Relaxed structures: Rb2P3

One point defect at a time was put into Rb2P3: Rb vacancy (10-fold site); Rb interstitial; H interstitial. The perfect cell has 30 atoms. Its lattice was held, and the atoms relaxed.

Rb2P3 (Fmmm), relaxed in r2SCAN:
{"group": "Fmmm", "cell": {"a": 9.026, "b": 9.679, "c": 14.724}, "sites": [["P", "8i", 0, 0, 0.3527], ["P", "16n", 0.2063, 0, 0.4268], ["Rb", "8f", 0.25, 0.25, 0.25], ["Rb", "8h", 0, 0.2203, 0]]}

Rb2P3 (Fmmm), relaxed in PBEsol:
{"group": "Fmmm", "cell": {"a": 8.907, "b": 9.554, "c": 14.577}, "sites": [["P", "8i", 0, 0, 0.3512], ["P", "16n", 0.2094, 0, 0.426], ["Rb", "8f", 0.25, 0.25, 0.25], ["Rb", "8h", 0, 0.2238, 0]]}

A neutral Rb vacancy (10-fold site) in Rb2P3 (Fmmm), 30-atom cell, spin-polarized, relaxed in r2SCAN:
{"group": "Fmm2", "cell": {"a": 14.724, "b": 27.079, "c": 9.679}, "sites": [["P", "8d", 0.1473, 0, 0.1813], ["P", "16e", 0.0716, 0.0682, 0.1738], ["P", "16e", 0.0727, 0.0992, 0.6619], ["P", "16e", 0.073, 0.2366, 0.6631], ["P", "16e", 0.1473, 0.1677, 0.6607], ["Rb", "4a", 0, 0, 0.4656], ["Rb", "8b", 0.25, 0.25, 0.4111], ["Rb", "8c", 0, 0.1658, 0.9424], ["Rb", "8c", 0, 0.1677, 0.3834], ["Rb", "16e", 0.241, 0.0804, 0.9174]]}

A neutral Rb vacancy (10-fold site) in Rb2P3 (Fmmm), 30-atom cell, spin-polarized, relaxed in PBEsol:
{"group": "Fmm2", "cell": {"a": 14.577, "b": 26.721, "c": 9.554}, "sites": [["P", "8d", 0.1488, 0, 0.1808], ["P", "16e", 0.0728, 0.0694, 0.1747], ["P", "16e", 0.0734, 0.0981, 0.6618], ["P", "16e", 0.0737, 0.2376, 0.6633], ["P", "16e", 0.1489, 0.1677, 0.6608], ["Rb", "4a", 0, 0, 0.4594], ["Rb", "8b", 0.25, 0.25, 0.4114], ["Rb", "8c", 0, 0.1654, 0.9401], ["Rb", "8c", 0, 0.1674, 0.3861], ["Rb", "16e", 0.241, 0.08, 0.9177]]}

A neutral Rb interstitial in Rb2P3 (Fmmm), 30-atom cell, relaxed in r2SCAN:
31
Lattice="0 -4.8396 -7.3619 0 -4.8396 7.3619 -13.5397 4.8396 0" pbc="T T T"
Rb -11.18 -2.498 -3.782
Rb -6.813 -2.427 -3.62
Rb -2.749 -2.379 -3.51
P 0 -4.851 -2.246
P -8.938 -4.747 -2.099
P -4.602 0.092 -2.099
P -1.863 -4.703 -1.075
P -11.677 0.136 -1.075
Rb 0 -7.696 -0.967
P -7.097 -4.952 -1.003
P -10.806 -4.937 -1.035
P -6.443 -0.112 -1.003
P -2.734 -0.098 -1.035
Rb -4.494 -6.976 0.039
Rb 0 -2.172 -0.021
Rb -9.046 -2.137 0.039
Rb -4.495 -2.787 0.08
Rb -9.045 2.053 0.08
P -1.785 -5.284 1.048
P -11.755 -0.444 1.048
P -10.824 -4.829 1.113
P -7.114 -4.781 1.145
P -2.715 0.011 1.113
P -6.426 0.059 1.145
Rb 0 -8.072 2.225
P -8.974 -4.953 2.217
P 0 -4.67 2.18
P -4.566 -0.113 2.217
Rb -2.359 -2.498 3.579
Rb -6.727 -2.427 3.742
Rb -10.79 -2.379 3.852

A neutral Rb interstitial in Rb2P3 (Fmmm), 30-atom cell, relaxed in PBEsol:
31
Lattice="0 -4.7772 -7.2884 0 -4.7772 7.2884 -13.3603 4.7772 0" pbc="T T T"
Rb -11.031 -2.465 -3.751
Rb -6.732 -2.391 -3.585
Rb -2.749 -2.349 -3.48
P 0 -4.809 -2.244
P -8.822 -4.66 -2.097
P -4.539 0.117 -2.097
P -1.859 -4.645 -1.077
P -11.502 0.132 -1.077
P -10.691 -4.902 -1.035
P -6.979 -4.913 -1.005
P -6.382 -0.136 -1.005
P -2.669 -0.125 -1.035
Rb 0 -7.591 -0.928
Rb -4.44 -6.91 0.038
Rb 0 -2.171 -0.013
Rb -8.92 -2.133 0.038
Rb -4.443 -2.721 0.075
Rb -8.918 2.057 0.075
P -1.785 -5.219 1.042
P -11.576 -0.442 1.042
P -10.707 -4.733 1.112
P -6.993 -4.688 1.142
P -2.653 0.044 1.112
P -6.367 0.089 1.142
Rb 0 -7.959 2.232
P -8.853 -4.909 2.212
P 0 -4.622 2.175
P -4.507 -0.132 2.212
Rb -2.329 -2.465 3.538
Rb -6.628 -2.391 3.703
Rb -10.611 -2.349 3.808

A neutral H interstitial in Rb2P3 (Fmmm), 30-atom cell, spin-polarized, relaxed in r2SCAN:
31
Lattice="0 -4.8396 -7.3619 0 -4.8396 7.3619 -13.5397 4.8396 0" pbc="T T T"
Rb -11.26 -2.484 -3.676
Rb -6.773 -2.502 -3.681
Rb -2.348 -2.559 -3.646
P -8.995 -4.886 -2.175
P -4.545 -0.046 -2.175
P 0 -4.733 -2.131
P -1.845 -5.117 -1.05
P -10.856 -4.968 -1.091
P -7.143 -4.961 -1.072
P -11.695 -0.278 -1.05
P -6.397 -0.121 -1.072
P -2.683 -0.128 -1.091
Rb 0 -7.756 -0.158
Rb -4.502 -7.042 0.016
Rb -4.502 -2.802 0.003
Rb -9.038 -2.203 0.016
Rb 0 -2.118 -0.048
Rb -9.038 2.038 0.003
P -10.871 -4.876 1.063
P -7.152 -4.888 1.08
P -1.854 -4.729 1.121
P -6.387 -0.048 1.08
P -2.668 -0.037 1.063
P -11.686 0.11 1.121
P 0 -5.175 2.172
P -9.016 -4.959 2.162
P -4.523 -0.119 2.162
H 0 -6.639 2.264
Rb -11.192 -2.559 3.715
Rb -6.767 -2.502 3.681
Rb -2.28 -2.484 3.686

A neutral H interstitial in Rb2P3 (Fmmm), 30-atom cell, spin-polarized, relaxed in PBEsol:
31
Lattice="0 -4.7772 -7.2884 0 -4.7772 7.2884 -13.3603 4.7772 0" pbc="T T T"
Rb -11.113 -2.454 -3.64
Rb -6.685 -2.47 -3.646
Rb -2.321 -2.527 -3.611
P -8.877 -4.83 -2.177
P -4.484 -0.052 -2.177
P 0 -4.67 -2.136
P -1.845 -5.058 -1.052
P -10.741 -4.895 -1.093
P -7.02 -4.89 -1.076
P -11.515 -0.281 -1.052
P -6.34 -0.113 -1.076
P -2.619 -0.118 -1.093
Rb 0 -7.617 -0.133
Rb 0 -2.119 -0.057
Rb -4.445 -6.986 0.013
Rb -4.444 -2.731 0
Rb -8.915 -2.209 0.013
Rb -8.916 2.046 0
P -10.755 -4.819 1.065
P -7.028 -4.829 1.08
P -1.857 -4.666 1.114
P -6.332 -0.052 1.08
P -2.606 -0.042 1.065
P -11.503 0.111 1.114
P 0 -5.087 2.173
P -8.895 -4.895 2.162
P -4.465 -0.118 2.162
H 0 -6.569 2.282
Rb -6.676 -2.47 3.642
Rb -2.247 -2.454 3.648
Rb -11.04 -2.527 3.678
